Relaxed structures: Hf2Zr2CN3

One point defect at a time was put into Hf2Zr2CN3: N-on-C antisite; Hf vacancy. The perfect cell has 32 atoms. Its lattice was held, and the atoms relaxed.

Hf2Zr2CN3 (R-3m), relaxed in r2SCAN (VASP):
{"group": "R-3m", "cell": {"a": 3.24, "c": 31.803}, "sites": [["C", "3a", 0, 0, 0], ["Hf", "6c", 0, 0, 0.1259], ["N", "3b", 0, 0, 0.5], ["N", "6c", 0, 0, 0.2462], ["Zr", "6c", 0, 0, 0.3747]]}

Hf2Zr2CN3 (R-3m), relaxed in PBEsol (VASP):
{"group": "R-3m", "cell": {"a": 3.221, "c": 31.565}, "sites": [["C", "3a", 0, 0, 0], ["Hf", "6c", 0, 0, 0.1258], ["N", "3b", 0, 0, 0.5], ["N", "6c", 0, 0, 0.2467], ["Zr", "6c", 0, 0, 0.375]]}

A neutral N-on-C antisite in Hf2Zr2CN3 (R-3m), 32-atom cell, relaxed in r2SCAN (VASP):
{"group": "R-3m", "cell": {"a": 6.48, "c": 31.803}, "sites": [["C", "9e", 0, 0.5, 0], ["Hf", "6c", 0, 0, 0.126], ["Hf", "18h", 0.0008, 0.5004, 0.8742], ["N", "3a", 0, 0, 0], ["N", "3b", 0, 0, 0.5], ["N", "6c", 0, 0, 0.247], ["N", "9d", 0, 0.5, 0.5], ["N", "18h", 0.0011, 0.5006, 0.7537], ["Zr", "6c", 0, 0, 0.3748], ["Zr", "18h", 0.0022, 0.5011, 0.3746]]}

A neutral N-on-C antisite in Hf2Zr2CN3 (R-3m), 32-atom cell, relaxed in PBEsol (VASP):
{"group": "R-3m", "cell": {"a": 6.442, "c": 31.565}, "sites": [["C", "9e", 0, 0.5, 0], ["Hf", "6c", 0, 0, 0.1259], ["Hf", "18h", 0.0006, 0.5003, 0.8743], ["N", "3a", 0, 0, 0], ["N", "3b", 0, 0, 0.5], ["N", "6c", 0, 0, 0.2475], ["N", "9d", 0, 0.5, 0.5], ["N", "18h", 0.0008, 0.5004, 0.7531], ["Zr", "6c", 0, 0, 0.3751], ["Zr", "18h", 0.0012, 0.5006, 0.3749]]}

A neutral Hf vacancy in Hf2Zr2CN3 (R-3m), 32-atom cell, relaxed in r2SCAN (VASP):
{"group": "R3m", "cell": {"a": 6.48, "c": 31.803}, "sites": [["C", "3a", 0, 0, 0.5007], ["C", "9b", 0.1678, 0.3356, 0.8334], ["Hf", "3a", 0, 0, 0.3761], ["Hf", "9b", 0.0035, 0.5018, 0.6247], ["Hf", "9b", 0.0064, 0.5032, 0.3723], ["N", "3a", 0, 0, 0.254], ["N", "3a", 0, 0, 0.7455], ["N", "3a", 0, 0, 0.9994], ["N", "9b", 0.0045, 0.5022, 0.7462], ["N", "9b", 0.0175, 0.5087, 0.0024], ["N", "9b", 0.1763, 0.3526, 0.5854], ["Zr", "3a", 0, 0, 0.1252], ["Zr", "3a", 0, 0, 0.8736], ["Zr", "9b", 0.0005, 0.5002, 0.1255], ["Zr", "9b", 0.1691, 0.3382, 0.2101]]}

A neutral Hf vacancy in Hf2Zr2CN3 (R-3m), 32-atom cell, relaxed in PBEsol (VASP):
{"group": "R3m", "cell": {"a": 6.442, "c": 31.565}, "sites": [["C", "3a", 0, 0, 0.5006], ["C", "9b", 0.1678, 0.3356, 0.8335], ["Hf", "3a", 0, 0, 0.3762], ["Hf", "9b", 0.0029, 0.5014, 0.6249], ["Hf", "9b", 0.0061, 0.503, 0.3723], ["N", "3a", 0, 0, 0.2535], ["N", "3a", 0, 0, 0.7461], ["N", "3a", 0, 0, 0.9994], ["N", "9b", 0.0041, 0.502, 0.7467], ["N", "9b", 0.0163, 0.5081, 0.002], ["N", "9b", 0.1753, 0.3505, 0.5851], ["Zr", "3a", 0, 0, 0.125], ["Zr", "3a", 0, 0, 0.8738], ["Zr", "9b", 0.0003, 0.5001, 0.1251], ["Zr", "9b", 0.169, 0.3379, 0.2103]]}
